Relaxed structures: Na2TlBiI4Br2

In Na2TlBiI4Br2, every Na atom was replaced by Li, K or Ag. Each began in the structure of Na2TlBiI4Br2, and the atoms and the lattice relaxed within its symmetry.

Na2TlBiI4Br2 (P1), relaxed in r2SCAN+SOC (our DFT code):
10
Lattice="3.9547 2.1512 7.2976 -3.9401 2.2913 7.2443 0.1299 -4.6567 7.339" pbc="T T T"
Bi 0.125 -0.074 7.135
Br 1.038 -2.182 8.872
I -2.296 0.159 9.038
I 1.536 1.83 9.099
Na -0.033 0.059 11.356
I -1.166 -2.588 12.657
I 2.787 -0.235 12.792
Br -1.277 2.29 12.861
Na -3.689 -2.335 14.562
Tl -0.166 -0.283 17.745

Na2TlBiI4Br2 (P1), relaxed in PBEsol+D3(BJ) (SIESTA):
10
Lattice="3.8535 1.9443 6.9878 -3.8237 2.2327 6.8805 0.2673 -4.5707 7.0578" pbc="T T T"
Bi 0.155 -0.088 6.824
Br 0.973 -2.165 8.632
I -2.233 0.287 8.735
I 1.67 1.694 8.787
Na 0.09 -0.075 10.822
I -0.999 -2.666 11.989
I 2.748 -0.493 12.278
Br -1.138 2.099 12.272
Na -3.358 -2.283 13.867
Tl -0.086 -0.477 16.836

Li2TlBiI4Br2 (P1), relaxed in PBEsol (our DFT code):
10
Lattice="3.5304 2.2404 7.9791 -3.7203 2.2367 8.0781 -0.0985 -4.0289 7.8996" pbc="T T T"
Bi -0.046 0.137 7.525
Br 1.192 -2.083 8.895
I -2.485 0.15 9.345
I 1.226 2.269 9.313
I -1.379 -1.712 13.695
I 2.15 0.289 13.718
Br -1.276 2.434 14.134
Li -0.272 0.375 15.501
Tl -0.482 0.205 19.497
Li -0.254 0.462 23.5

Li2TlBiI4Br2 (P1), relaxed in PBEsol+D3(BJ) (SIESTA):
10
Lattice="3.4574 2.2161 7.6636 -3.6726 2.1959 7.7773 -0.1247 -3.9305 7.5837" pbc="T T T"
Bi -0.088 0.187 7.234
Br 1.084 -2.094 8.563
I -2.453 0.232 9.136
I 1.29 2.233 9.054
I -1.348 -1.565 13.021
I 2.012 0.377 13.07
Br -1.248 2.326 13.568
Li -0.247 0.349 15.003
Tl -0.613 0.191 18.737
Li -0.305 0.48 22.481

K2TlBiI4Br2 (P1), relaxed in PBEsol (our DFT code):
10
Lattice="4.0524 2.4429 7.1806 -4.0732 2.5402 7.165 0.0703 -4.9032 7.1423" pbc="T T T"
K 0.16 0.126 0.387
Bi 0.086 -0.005 6.923
I -2.404 -0.242 8.69
Br 1.257 -1.872 8.763
I 0.989 2.265 8.762
K -0.088 0.162 11.383
I -1.384 -2.963 12.245
I 3.312 0.077 12.329
Br -1.496 2.873 12.677
Tl -0.203 -0.049 17.552

K2TlBiI4Br2 (P1), relaxed in PBEsol+D3(BJ) (SIESTA) (doubtful: it relaxed to a cell whose proportions differ from the given one's by over 8%):
10
Lattice="4.0116 2.4195 6.5163 -4.3193 2.6516 6.6285 0.0587 -4.7759 6.4562" pbc="T T T"
K 0.191 0.1 0.391
Bi -0.031 0.083 6.248
I -2.51 -0.046 8.019
I 1.025 2.317 8.027
Br 0.973 -1.827 8.156
K -0.144 0.323 10.671
I -1.614 -2.7 11.048
I 3.23 0.116 11.001
Br -1.735 2.945 11.596
Tl -0.539 0.059 15.797

Ag2TlBiI4Br2 (P1), relaxed in PBEsol (our DFT code):
10
Lattice="3.4553 2.0109 7.2702 -3.9228 2.2552 7.4354 -0.0194 -4.6126 7.4605" pbc="T T T"
Bi -0.073 -0.157 7.384
Br 1.011 -2.309 8.731
I 1.589 1.799 8.884
I -2.115 0.064 9.642
Ag -0.65 -0.167 12.019
I 2.081 -0.202 12.489
Br -1.721 2.129 13.019
I -1.642 -2.508 13.237
Ag 3.204 -2.18 14.16
Tl -0.508 -0.676 18.023

Ag2TlBiI4Br2 (P1), relaxed in r2SCAN+SOC (our DFT code):
10
Lattice="3.5131 2.0116 7.3319 -4.0294 2.2697 7.5145 -0.0305 -4.735 7.562" pbc="T T T"
Bi -0.077 -0.169 7.473
Br 1.014 -2.341 8.816
I 1.576 1.813 8.992
I -2.197 0.008 9.679
Ag -0.692 -0.208 12.108
I 2.08 -0.308 12.688
Br -1.783 2.112 13.16
I -1.674 -2.617 13.356
Ag 3.308 -2.352 14.356
Tl -0.61 -0.767 18.249

Ag2TlBiI4Br2 (P1), held on the lattice of Na2TlBiI4Br2, relaxed in r2SCAN (our DFT code):
10
Lattice="3.9591 2.1584 7.3015 -3.9378 2.2975 7.2449 0.1324 -4.6505 7.3351" pbc="T T T"
Bi 0.202 -0.089 7.264
Br 1.2 -2.29 8.624
I 1.869 1.837 8.846
I -1.892 0.176 9.44
Ag -0.25 -0.114 11.882
I 2.539 -0.1 12.615
Br -1.343 2.269 12.772
I -1.396 -2.55 12.884
Ag 3.945 -2.178 14.139
Tl -0.068 -0.357 17.707

Ag2TlBiI4Br2 (P1), held on the lattice of Na2TlBiI4Br2, relaxed in PBEsol (our DFT code):
10
Lattice="3.8885 2.149 7.1751 -3.8969 2.3014 7.1314 0.1279 -4.6223 7.207" pbc="T T T"
Bi 0.184 -0.093 7.117
Br 1.215 -2.287 8.452
I 1.833 1.868 8.652
I -1.828 0.119 9.357
Ag -0.287 -0.133 11.774
I 2.476 -0.071 12.311
Br -1.319 2.257 12.558
I -1.454 -2.52 12.712
Ag 3.816 -2.056 13.859
Tl -0.065 -0.356 17.42

Ag2TlBiI4Br2 (P1), held on the lattice of Na2TlBiI4Br2, relaxed in PBEsol+D3(BJ) (SIESTA):
10
Lattice="3.8531 1.9451 6.984 -3.8243 2.2317 6.8779 0.265 -4.5735 7.0554" pbc="T T T"
Bi 0.167 -0.121 6.797
Br 0.957 -2.255 8.541
I -2.147 0.365 8.77
I 1.756 1.583 8.799
Ag 0.075 -0.077 10.735
I -1.06 -2.433 12.13
I 2.571 -0.511 12.309
Br -1.053 2.028 12.297
Ag -3.434 -2.269 13.773
Tl -0.028 -0.492 16.846
